Relaxed structures: C12H14N4O2

Hydrostatic pressure was applied to C12H14N4O2. The atoms and the lattice relaxed at each pressure.

C12H14N4O2 (P21/c), relaxed in HSE06+D3 (VASP):
{"group": "P2_1/c", "cell": {"a": 8.3, "b": 8.322, "c": 9.42, "beta": 120.07}, "sites": [["C", "4e", 0.1336, 0.1007, 0.9126], ["C", "4e", 0.1915, 0.2221, 0.8509], ["C", "4e", 0.2062, 0.5909, 0.0547], ["C", "4e", 0.35, 0.6511, 0.0172], ["C", "4e", 0.4116, 0.0405, 0.9699], ["C", "4e", 0.48, 0.2246, 0.3397], ["H", "4e", 0.0001, 0.0888, 0.905], ["H", "4e", 0.0697, 0.6013, 0.9454], ["H", "4e", 0.1247, 0.1696, 0.2848], ["H", "4e", 0.2102, 0.654, 0.1576], ["H", "4e", 0.2327, 0.0366, 0.5853], ["H", "4e", 0.3955, 0.1253, 0.262], ["H", "4e", 0.477, 0.703, 0.732], ["N", "4e", 0.2708, 0.5117, 0.4862], ["N", "4e", 0.368, 0.183, 0.8871], ["O", "4e", 0.3366, 0.6342, 0.8834]]}

C12H14N4O2 (P21/c), relaxed in rVV10 (our DFT code):
{"group": "P2_1/c", "cell": {"a": 8.289, "b": 8.241, "c": 9.331, "beta": 120.04}, "sites": [["C", "4e", 0.1286, 0.0978, 0.9112], ["C", "4e", 0.1852, 0.2229, 0.8482], ["C", "4e", 0.2035, 0.59, 0.0561], ["C", "4e", 0.3499, 0.6482, 0.0182], ["C", "4e", 0.4105, 0.0397, 0.9695], ["C", "4e", 0.4763, 0.2198, 0.3354], ["H", "4e", 0.0058, 0.5843, 0.5966], ["H", "4e", 0.0663, 0.6021, 0.945], ["H", "4e", 0.1168, 0.1675, 0.281], ["H", "4e", 0.2086, 0.6548, 0.1609], ["H", "4e", 0.2273, 0.0401, 0.5866], ["H", "4e", 0.391, 0.1175, 0.2591], ["H", "4e", 0.4831, 0.707, 0.7397], ["N", "4e", 0.2684, 0.5158, 0.4863], ["N", "4e", 0.364, 0.1852, 0.8846], ["O", "4e", 0.3362, 0.6301, 0.8819]]}

C12H14N4O2 (P21/c), relaxed in r2SCAN+D3(BJ) (our DFT code):
{"group": "P2_1/c", "cell": {"a": 8.267, "b": 8.204, "c": 9.355, "beta": 120.01}, "sites": [["C", "4e", 0.1305, 0.0987, 0.912], ["C", "4e", 0.1872, 0.2229, 0.849], ["C", "4e", 0.2058, 0.5895, 0.057], ["C", "4e", 0.3508, 0.6488, 0.0188], ["C", "4e", 0.4109, 0.0399, 0.9699], ["C", "4e", 0.4769, 0.2216, 0.3365], ["H", "4e", 0.0032, 0.5857, 0.5953], ["H", "4e", 0.0692, 0.6, 0.9469], ["H", "4e", 0.1196, 0.1677, 0.2821], ["H", "4e", 0.2103, 0.6541, 0.1606], ["H", "4e", 0.2314, 0.04, 0.588], ["H", "4e", 0.3923, 0.12, 0.2598], ["H", "4e", 0.4816, 0.7049, 0.7369], ["N", "4e", 0.2695, 0.5147, 0.4866], ["N", "4e", 0.3651, 0.1846, 0.8854], ["O", "4e", 0.3372, 0.6312, 0.8843]]}

C12H14N4O2 (P21/c), at 1.5 GPa, relaxed in HSE06+D3 (VASP):
{"group": "P2_1/c", "cell": {"a": 8.106, "b": 8.102, "c": 9.135, "beta": 120.16}, "sites": [["C", "4e", 0.1236, 0.0989, 0.9111], ["C", "4e", 0.181, 0.2248, 0.8472], ["C", "4e", 0.201, 0.5904, 0.0578], ["C", "4e", 0.349, 0.6481, 0.0193], ["C", "4e", 0.4087, 0.0401, 0.9692], ["C", "4e", 0.4746, 0.2197, 0.3334], ["H", "4e", 0.0128, 0.586, 0.5964], ["H", "4e", 0.0616, 0.6072, 0.9463], ["H", "4e", 0.1111, 0.1644, 0.2791], ["H", "4e", 0.2099, 0.6529, 0.1669], ["H", "4e", 0.2218, 0.0419, 0.5837], ["H", "4e", 0.389, 0.1159, 0.2563], ["H", "4e", 0.485, 0.7065, 0.7434], ["N", "4e", 0.2655, 0.5155, 0.4864], ["N", "4e", 0.3616, 0.1861, 0.8839], ["O", "4e", 0.3341, 0.6297, 0.8809]]}

C12H14N4O2 (P21/c), at 1.5 GPa, relaxed in rVV10 (our DFT code):
{"group": "P2_1/c", "cell": {"a": 8.121, "b": 8.046, "c": 9.096, "beta": 120.19}, "sites": [["C", "4e", 0.1196, 0.0965, 0.9092], ["C", "4e", 0.1759, 0.2253, 0.8442], ["C", "4e", 0.1997, 0.5893, 0.0598], ["C", "4e", 0.3492, 0.6461, 0.0209], ["C", "4e", 0.4079, 0.0392, 0.9686], ["C", "4e", 0.4715, 0.2161, 0.3293], ["H", "4e", 0.0176, 0.5822, 0.5991], ["H", "4e", 0.0597, 0.611, 0.948], ["H", "4e", 0.1047, 0.1628, 0.2751], ["H", "4e", 0.2113, 0.6505, 0.1722], ["H", "4e", 0.2155, 0.0458, 0.5813], ["H", "4e", 0.3854, 0.11, 0.2534], ["H", "4e", 0.4902, 0.709, 0.7499], ["N", "4e", 0.2634, 0.5191, 0.486], ["N", "4e", 0.3583, 0.1877, 0.8814], ["O", "4e", 0.3337, 0.627, 0.8804]]}

C12H14N4O2 (P21/c), at 1.5 GPa, relaxed in r2SCAN+D3(BJ) (our DFT code):
{"group": "P2_1/c", "cell": {"a": 8.089, "b": 8.006, "c": 9.08, "beta": 120.2}, "sites": [["C", "4e", 0.1213, 0.0975, 0.9104], ["C", "4e", 0.1777, 0.2258, 0.8456], ["C", "4e", 0.2013, 0.5888, 0.0604], ["C", "4e", 0.3497, 0.6462, 0.021], ["C", "4e", 0.4082, 0.0395, 0.9691], ["C", "4e", 0.472, 0.2172, 0.3303], ["H", "4e", 0.0153, 0.5835, 0.5973], ["H", "4e", 0.0617, 0.6062, 0.9481], ["H", "4e", 0.1072, 0.1623, 0.2768], ["H", "4e", 0.2108, 0.6521, 0.1704], ["H", "4e", 0.221, 0.0452, 0.5858], ["H", "4e", 0.3862, 0.1117, 0.2539], ["H", "4e", 0.4893, 0.7075, 0.7478], ["N", "4e", 0.2644, 0.5181, 0.4866], ["N", "4e", 0.3594, 0.1877, 0.8826], ["O", "4e", 0.3341, 0.6275, 0.8817]]}

C12H14N4O2 (P21/c), at 3 GPa, relaxed in HSE06+D3 (VASP):
{"group": "P2_1/c", "cell": {"a": 7.996, "b": 7.938, "c": 8.96, "beta": 120.24}, "sites": [["C", "4e", 0.1177, 0.098, 0.9098], ["C", "4e", 0.1744, 0.2268, 0.844], ["C", "4e", 0.1984, 0.5901, 0.0603], ["C", "4e", 0.3486, 0.6467, 0.0213], ["C", "4e", 0.4069, 0.0397, 0.9685], ["C", "4e", 0.471, 0.2166, 0.3286], ["H", "4e", 0.0204, 0.5844, 0.5978], ["H", "4e", 0.0574, 0.6133, 0.948], ["H", "4e", 0.1025, 0.1607, 0.2742], ["H", "4e", 0.2113, 0.6511, 0.1741], ["H", "4e", 0.2138, 0.0458, 0.5807], ["H", "4e", 0.3854, 0.1093, 0.2523], ["H", "4e", 0.4905, 0.7083, 0.7514], ["N", "4e", 0.2624, 0.5181, 0.4866], ["N", "4e", 0.3574, 0.1882, 0.8811], ["O", "4e", 0.3327, 0.6278, 0.8798]]}

C12H14N4O2 (P21/c), at 3 GPa, relaxed in rVV10 (our DFT code):
{"group": "P2_1/c", "cell": {"a": 8.025, "b": 7.909, "c": 8.942, "beta": 120.32}, "sites": [["C", "4e", 0.1147, 0.0964, 0.9084], ["C", "4e", 0.1707, 0.2276, 0.8421], ["C", "4e", 0.1972, 0.5897, 0.0619], ["C", "4e", 0.3486, 0.6451, 0.0226], ["C", "4e", 0.4063, 0.039, 0.9681], ["C", "4e", 0.4686, 0.2138, 0.3253], ["H", "4e", 0.0239, 0.5819, 0.5999], ["H", "4e", 0.056, 0.6165, 0.9494], ["H", "4e", 0.0981, 0.1587, 0.2719], ["H", "4e", 0.2087, 0.0483, 0.5792], ["H", "4e", 0.2121, 0.6497, 0.1783], ["H", "4e", 0.3825, 0.1048, 0.2497], ["H", "4e", 0.4951, 0.7099, 0.7569], ["N", "4e", 0.2607, 0.5209, 0.4861], ["N", "4e", 0.355, 0.1897, 0.8793], ["O", "4e", 0.3321, 0.6252, 0.8793]]}

C12H14N4O2 (P21/c), at 3 GPa, relaxed in r2SCAN+D3(BJ) (our DFT code):
{"group": "P2_1/c", "cell": {"a": 7.989, "b": 7.861, "c": 8.918, "beta": 120.31}, "sites": [["C", "4e", 0.1161, 0.0973, 0.9094], ["C", "4e", 0.1722, 0.2283, 0.8432], ["C", "4e", 0.1984, 0.589, 0.0623], ["C", "4e", 0.3489, 0.6451, 0.0226], ["C", "4e", 0.4066, 0.0393, 0.9686], ["C", "4e", 0.4692, 0.2147, 0.3262], ["H", "4e", 0.0221, 0.5831, 0.5983], ["H", "4e", 0.0575, 0.6111, 0.9487], ["H", "4e", 0.1003, 0.1579, 0.2733], ["H", "4e", 0.2108, 0.6516, 0.1761], ["H", "4e", 0.2141, 0.048, 0.5841], ["H", "4e", 0.3834, 0.1061, 0.2501], ["H", "4e", 0.494, 0.7085, 0.7548], ["N", "4e", 0.2614, 0.5202, 0.4865], ["N", "4e", 0.3559, 0.1898, 0.8805], ["O", "4e", 0.3324, 0.6255, 0.8804]]}

C12H14N4O2 (P21/c), at 4.5 GPa, relaxed in HSE06+D3 (VASP):
{"group": "P2_1/c", "cell": {"a": 7.92, "b": 7.813, "c": 8.832, "beta": 120.32}, "sites": [["C", "4e", 0.1136, 0.0977, 0.9092], ["C", "4e", 0.1699, 0.2287, 0.842], ["C", "4e", 0.1965, 0.5898, 0.0617], ["C", "4e", 0.3483, 0.6458, 0.0225], ["C", "4e", 0.4056, 0.0395, 0.9681], ["C", "4e", 0.4687, 0.2144, 0.3253], ["H", "4e", 0.0256, 0.5839, 0.5985], ["H", "4e", 0.0546, 0.6162, 0.9484], ["H", "4e", 0.0967, 0.1572, 0.2712], ["H", "4e", 0.2092, 0.0486, 0.5794], ["H", "4e", 0.2113, 0.6502, 0.1784], ["H", "4e", 0.3833, 0.1044, 0.2494], ["H", "4e", 0.4943, 0.7092, 0.7571], ["N", "4e", 0.2602, 0.5198, 0.4868], ["N", "4e", 0.3545, 0.1899, 0.8792], ["O", "4e", 0.3317, 0.6266, 0.8787]]}

C12H14N4O2 (P21/c), at 4.5 GPa, relaxed in rVV10 (our DFT code):
{"group": "P2_1/c", "cell": {"a": 7.957, "b": 7.802, "c": 8.822, "beta": 120.4}, "sites": [["C", "4e", 0.1114, 0.0967, 0.908], ["C", "4e", 0.1673, 0.2298, 0.8407], ["C", "4e", 0.1953, 0.59, 0.0632], ["C", "4e", 0.348, 0.6446, 0.0236], ["C", "4e", 0.4052, 0.0388, 0.9677], ["C", "4e", 0.4668, 0.2121, 0.3224], ["H", "4e", 0.0283, 0.5822, 0.6002], ["H", "4e", 0.0533, 0.6188, 0.9494], ["H", "4e", 0.0937, 0.155, 0.2698], ["H", "4e", 0.2051, 0.0498, 0.5793], ["H", "4e", 0.2114, 0.6503, 0.1817], ["H", "4e", 0.3809, 0.1009, 0.247], ["H", "4e", 0.4982, 0.7103, 0.7618], ["N", "4e", 0.2586, 0.5223, 0.4862], ["N", "4e", 0.3527, 0.1914, 0.8779], ["O", "4e", 0.331, 0.6239, 0.8782]]}

C12H14N4O2 (P21/c), at 4.5 GPa, relaxed in r2SCAN+D3(BJ) (our DFT code):
{"group": "P2_1/c", "cell": {"a": 7.918, "b": 7.746, "c": 8.797, "beta": 120.39}, "sites": [["C", "4e", 0.1124, 0.0976, 0.9089], ["C", "4e", 0.1684, 0.2305, 0.8415], ["C", "4e", 0.1963, 0.5892, 0.0638], ["C", "4e", 0.3483, 0.6445, 0.0239], ["C", "4e", 0.4055, 0.0391, 0.9681], ["C", "4e", 0.4672, 0.2129, 0.323], ["H", "4e", 0.0267, 0.5834, 0.5986], ["H", "4e", 0.0547, 0.6151, 0.9493], ["H", "4e", 0.0956, 0.1541, 0.2707], ["H", "4e", 0.2089, 0.0502, 0.5824], ["H", "4e", 0.2108, 0.651, 0.1805], ["H", "4e", 0.3818, 0.1019, 0.2472], ["H", "4e", 0.4974, 0.7089, 0.7602], ["N", "4e", 0.2592, 0.5216, 0.4866], ["N", "4e", 0.3534, 0.1915, 0.8788], ["O", "4e", 0.3312, 0.6243, 0.8796]]}

C12H14N4O2 (P21/c), at 6 GPa, relaxed in HSE06+D3 (VASP):
{"group": "P2_1/c", "cell": {"a": 7.86, "b": 7.711, "c": 8.727, "beta": 120.36}, "sites": [["C", "4e", 0.1106, 0.0977, 0.9086], ["C", "4e", 0.1666, 0.2304, 0.8402], ["C", "4e", 0.1949, 0.5895, 0.0629], ["C", "4e", 0.3479, 0.6451, 0.0235], ["C", "4e", 0.4046, 0.0393, 0.9677], ["C", "4e", 0.467, 0.2129, 0.3225], ["H", "4e", 0.0295, 0.5838, 0.599], ["H", "4e", 0.0525, 0.6185, 0.9486], ["H", "4e", 0.0925, 0.1542, 0.2685], ["H", "4e", 0.2057, 0.0508, 0.5785], ["H", "4e", 0.2111, 0.6497, 0.1818], ["H", "4e", 0.382, 0.1007, 0.2468], ["H", "4e", 0.4971, 0.7096, 0.7616], ["N", "4e", 0.2584, 0.5212, 0.4869], ["N", "4e", 0.3523, 0.1913, 0.8777], ["O", "4e", 0.331, 0.6256, 0.8779]]}

C12H14N4O2 (P21/c), at 6 GPa, relaxed in rVV10 (our DFT code):
{"group": "P2_1/c", "cell": {"a": 7.903, "b": 7.709, "c": 8.729, "beta": 120.46}, "sites": [["C", "4e", 0.1088, 0.0971, 0.9077], ["C", "4e", 0.1646, 0.2318, 0.8395], ["C", "4e", 0.1937, 0.5902, 0.0642], ["C", "4e", 0.3475, 0.6443, 0.0245], ["C", "4e", 0.4044, 0.0387, 0.9673], ["C", "4e", 0.4655, 0.2108, 0.3199], ["H", "4e", 0.0316, 0.5828, 0.6003], ["H", "4e", 0.0513, 0.6215, 0.9495], ["H", "4e", 0.0904, 0.1517, 0.2679], ["H", "4e", 0.2016, 0.0513, 0.5784], ["H", "4e", 0.211, 0.6504, 0.1846], ["H", "4e", 0.38, 0.0975, 0.2449], ["H", "4e", 0.4992, 0.2105, 0.734], ["N", "4e", 0.257, 0.5234, 0.4863], ["N", "4e", 0.3509, 0.1928, 0.8766], ["O", "4e", 0.3302, 0.6231, 0.8775]]}

C12H14N4O2 (P21/c), at 6 GPa, relaxed in r2SCAN+D3(BJ) (our DFT code):
{"group": "P2_1/c", "cell": {"a": 7.862, "b": 7.652, "c": 8.698, "beta": 120.44}, "sites": [["C", "4e", 0.1098, 0.0979, 0.9086], ["C", "4e", 0.1657, 0.2325, 0.8402], ["C", "4e", 0.1947, 0.5894, 0.0648], ["C", "4e", 0.3478, 0.6441, 0.0248], ["C", "4e", 0.4046, 0.0389, 0.9678], ["C", "4e", 0.4659, 0.2116, 0.3204], ["H", "4e", 0.0302, 0.5838, 0.5989], ["H", "4e", 0.0525, 0.6178, 0.9494], ["H", "4e", 0.0922, 0.1507, 0.2688], ["H", "4e", 0.2052, 0.0518, 0.5814], ["H", "4e", 0.2104, 0.651, 0.1836], ["H", "4e", 0.3809, 0.0985, 0.2449], ["H", "4e", 0.5, 0.7091, 0.7644], ["N", "4e", 0.2576, 0.5228, 0.4867], ["N", "4e", 0.3516, 0.193, 0.8775], ["O", "4e", 0.3303, 0.6234, 0.8787]]}
